Relaxed structures: MgIn2S4

In MgIn2S4, a fraction x of the Mg atoms was replaced by Zn. Every composition used one cell of 14 atoms with 2 of these sites, and the atoms and the lattice relaxed.

ZnIn2S4 (Fd-3m), relaxed in PBE (Quantum ESPRESSO):
{"group": "Fd-3m", "origin": 2, "cell": {"a": 10.726}, "sites": [["In", "16d", 0, 0, 0.5], ["S", "32e", 0.0043, 0.0043, 0.7457], ["Zn", "8a", 0.125, 0.125, 0.125]]}
